Trigonal Ba2PdLi from first principles

This crystal was derived from Ba2NiZn (R3m) by replacing Zn by Li, then replacing Ni by Pd.

Method
We optimised the atoms and lattice with plane-wave r2SCAN in our DFT code, keeping the symmetry. For comparison we relaxed it with the hybrid HSE06 (our DFT code), PBEsol (our DFT code) and the machine-learned potential PET-OMat-S.

Computing times, on virtual CPUs of a shared AMD EPYC server
Method | k-points | One run
r2SCAN (our DFT code) | 10×10×10 | 1.7 min on 1 CPU
PBEsol (our DFT code) | 10×10×10 | 66 s on 1 CPU
MVS (VASP) | 10×10×10 | not given
TPSS (VASP) | 10×10×10 | not given
HSE06 (our DFT code) | 8×8×8 | 51 s on 8 CPUs
PET-OMat-S | n/a | under 1 s on 1 CPU
One run is the wall time to compute the 4-atom cell from scratch, at fixed geometry with those k-points, plus any analysis of its bands, orbitals and charges, which differs between methods.

The Fermi velocity is from interpolated bands, which at times puts it 10 to 20% too low. HSE06 tends to make a metal's bands too wide and its moments too large, so a GGA is often nearer to measurement. The density of states is a broadened average over interpolated bands, and can be 20% or more from the value at the Fermi level itself.

Properties
Property | r2SCAN | HSE06 | PBEsol | PET-OMat-S
Formation energy (eV/atom) | −0.304 | −0.369 | −0.275 | −0.330
Volume per atom (Å³) | 38.83 | 39.37 | 35.90 | 40.54
Density of states at E_F (states/eV per atom) | 0.95 | 0.90 | 0.98 | n/a
Highest phonon at Γ (cm⁻¹) | 317 | 311 | 345 | 323
Mean Fermi velocity (10⁵ m/s) | 3.0 | 3.0 | 2.7 | n/a

It has no band gap in r2SCAN. It has none in HSE06 either.

Stability
At 0 K, r2SCAN finds no imaginary vibration at the zone centre, though PET-OMat-S finds almost no stiffness against one strain.

Structure
The crystal is trigonal (R3m). Its primitive cell in fractional coordinates:
a, b, c = 4.608, 4.608, 8.856 Å; α, β, γ = 90°, 105.08°, 120°
Pd 0.1648 0.5824 0.7472
Li 0.4975 0.2488 0.7463
Ba 0.0002 0.0001 0.0004
Ba 0.6612 0.8306 0.4918